Computed properties of CsKCr4As4 (C2/m)

The starting structure is that of KFe2As2 (I4/mmm), with Fe replaced by Cr and half of the K replaced by Cs in one ordered arrangement.

The geometry is from PBE (VASP, 500 eV cutoff) under symmetry constraints. Values from the machine-learned potential PET-OMat-S follow a separate relaxation.

Computing times, on virtual CPUs of a shared server
Method | k-points | One run
PBE (VASP) | 8×5×8 | 3.9 min on 4 CPUs
LAK (VASP) | 8×5×8 | 6.5 min on 8 CPUs
PET-OMat-S | n/a | under 1 s on 1 CPU
One run is the wall time to compute the 10-atom cell from scratch, at fixed geometry with those k-points, plus any analysis of its bands, orbitals and charges, which differs between methods.

The density of states is a broadened average over interpolated bands, and can be 20% or more from the value at the Fermi level itself. The properties listed below are for a state with no moment on Cr.

The crystal is monoclinic (C2/m). Its primitive cell in POSCAR format:
CsKCr4As4
1.0
0 3.7904 0
-1.5761 0 6.5348
8.4002 -1.8952 0.3219
K Cr As Cs
1 4 4 1
Direct
0 0.5 0
0.7565 0.6259 0.5131
0.2468 0.8711 0.4936
0.7532 0.1289 0.5064
0.2435 0.3741 0.4869
0.3535 0.6692 0.707
0.6488 0.8186 0.2975
0.3512 0.1814 0.7025
0.6465 0.3308 0.293
0 0 0

Property | PBE | PET-OMat-S
Formation energy (eV/atom) | −0.194 | −0.179
Volume per atom (Å³) | 21.00 | 21.23
Bulk modulus (GPa) | n/a | 48
Density of states at E_F (states/eV per atom) | 0.35 | n/a

It has no band gap in PBE, and the states at the Fermi level are mainly Cr d.

At 0 K, PET-OMat-S finds no imaginary vibration in a supercell of 40 atoms.